Relaxed structures: NbWS4

The amount of Sc in NbWS4 was varied, by putting it in place of one Nb atom in cells of 54 and 24 atoms. In each cell the atoms and the lattice relaxed.

Sc substituting for Nb in NbWS4 (P-6m2), 25% Sc, relaxed in PBE+D3(BJ) (GPAW):
{"group": "P-6m2", "cell": {"a": 6.494, "c": 12.001}, "sites": [["Nb", "3k", 0.5058, 0.0116, 0.5], ["S", "2g", 0, 0, 0.1283], ["S", "2h", "1/3", "2/3", 0.3715], ["S", "6n", 0.0002, 0.5001, 0.1284], ["S", "6n", 0.3406, 0.1703, 0.3655], ["Sc", "1b", 0, 0, 0.5], ["W", "1c", "1/3", "2/3", 0], ["W", "3j", 0.3334, 0.1667, 0]]}
